Crystal record: HfVSe2Te2 (P2/m)

HfVSe2Te2 was modelled from HfZrSe2Te2 (P2/m; itself made from HfSe2 by substitution) by replacing Zr by V.

The geometry is from r2SCAN+D3(BJ) (our DFT code, 500 eV cutoff) under symmetry constraints. Values from the hybrid HSE06+D3(BJ) (our DFT code) and rVV10 (our DFT code) follow a separate relaxation.

Computing times, on virtual CPUs of a shared AMD EPYC server
Method | k-points | One run
r2SCAN+D3(BJ) (our DFT code) | 6×9×5 | 2.6 min on 1 CPU
rVV10 (our DFT code) | 6×9×5 | 86 s on 1 CPU
LAK (VASP) | 6×9×5 | not given
r2SCAN+D3(BJ)+SOC (VASP) | 6×9×5 | not given
HSE06+D3(BJ) (our DFT code) | 5×7×4 | 76 s on 6 CPUs
PBEsol+DMFT (w2dynamics) | 10×6×6 | not given
One run is the wall time to compute the 6-atom cell from scratch, at fixed geometry with those k-points, plus any analysis of its bands, orbitals and charges, which differs between methods. DMFT's k-points and times are for primitive cells, which can have fewer atoms, and one run covers its bands and all the iterations of its loop.

r2SCAN+D3(BJ) tends to overstate a metal's moments. HSE06+D3(BJ) (our DFT code): In tests on layered crystals, this functional made a layer's own lattice about 1% too small, and put the layers about 3% too close. HSE06+D3(BJ) tends to make a metal's bands too wide and its moments too large, so a GGA is often nearer to measurement. The density of states is a broadened average over interpolated bands, and can be 20% or more from the value at the Fermi level itself. Bulk HfVSe2Te2 was computed with parallel spins. At its relaxed geometry under rVV10, the lower of two antiparallel starts ends about 45 meV per magnetic atom higher, and no other order was tried.

{"space_group": "P2/m (No. 10)", "abc_angstrom": [6.439, 3.662, 6.489], "angles": [90, 92.44, 90], "sites": [["Se", "2m", 0.2358, 0, 0.6847], ["V", "1a", 0, 0, 0], ["Te", "2n", 0.2744, 0.5, 0.1646], ["Hf", "1f", 0, 0.5, 0.5]]}

At 0 K, r2SCAN+D3(BJ) finds no imaginary vibration at the zone centre.

Property | r2SCAN+D3(BJ) | HSE06+D3(BJ) | rVV10
Formation energy (eV/atom) | −0.934 | −0.962 | −0.710
Spin moment per atom (μB) | 0.22 | 0.24 | 0.21
Volume per atom (Å³) | 25.48 | 23.53 | 26.30
Bulk modulus (GPa) | n/a | n/a | 35
Density of states at E_F (states/eV per atom) | 0.32 | 0.20 | 0.45
Shear modulus (GPa) | n/a | n/a | 19

It has no band gap in r2SCAN+D3(BJ), and the states at the Fermi level are mainly V d and Te p. It has none in HSE06+D3(BJ) either. Dynamical mean-field theory (PBEsol+DMFT in w2dynamics; U = 4.9 eV and J = 0.64 eV on V d; a static U of 3 eV on Se p and 2 eV on Te p) describes the paramagnet at 600 K. Such results depend on U and J, and some true Mott insulators stay metals. The paramagnet is a metal whose quasiparticles are damped, so its mass enhancement is rough. It has a mass enhancement of 2.5 and unscreened d moments of up to 1.4 μB.